Crystal record: PtNiB2 (I-4m2)

PtNiB2 was built from FeNiB2 (I-4m2; itself made from FeB by substitution) by replacing Fe by Pt.

How was it computed?
The geometry is from PBEsol (Quantum ESPRESSO, 45 Ry cutoff) under symmetry constraints. Values from the machine-learned potential MACE-MPA-0 and optB86b-vdW (VASP) follow a separate relaxation.

Computing times, on virtual CPUs of a shared server
Method | k-points | One run
PBEsol (Quantum ESPRESSO) | 13×13×13 | 2.7 min on 8 CPUs
optB86b-vdW (VASP) | 13×13×13 | not given
r2SCAN (VASP) | 13×13×13 | not given
MACE-MPA-0 | n/a | under 1 s on 1 CPU
One run is the wall time to compute the 8-atom cell from scratch, at fixed geometry with those k-points, plus any analysis of its bands, orbitals and charges, which differs between methods.

A machine-learned potential finds that this structure, once disturbed, distorts and gains at least 38 meV per atom. The density of states is a broadened average over interpolated bands, and can be 20% or more from the value at the Fermi level itself. The properties listed below are for a state with no moment on Ni.

Where are the atoms?
The crystal is tetragonal (I-4m2). Its primitive cell in extended XYZ format, in Å:
8
Lattice="0 -3.1206 0 -3.1206 0 0 1.5603 -1.5603 -7.6302" pbc="T T T"
B -1.56 -1.56 -2.267
B 0 -1.56 -6.337
B 0 -1.56 -1.293
B 0 -3.121 -5.364
Pt 0 -3.121 -2.959
Pt -1.56 -1.56 -4.671
Ni -1.56 -3.121 -6.917
Ni -1.56 -3.121 -0.713

What is known of its stability?
At 0 K, MACE-MPA-0 finds it unstable, with imaginary vibration in a supercell of 32 atoms (down to 32i cm⁻¹).

What does the calculation predict?
Formation energy (eV/atom): PBEsol gives −0.048, MACE-MPA-0 gives −0.033, optB86b-vdW gives −0.005
Volume per atom (Å³): PBEsol gives 9.29, MACE-MPA-0 gives 9.58, optB86b-vdW gives 9.51
Bulk modulus (GPa): MACE-MPA-0 gives 209
Density of states at E_F (states/eV per atom): PBEsol gives 0.43, optB86b-vdW gives 0.45

It has no band gap in PBEsol, and the states at the Fermi level are mainly Ni d and Pt d.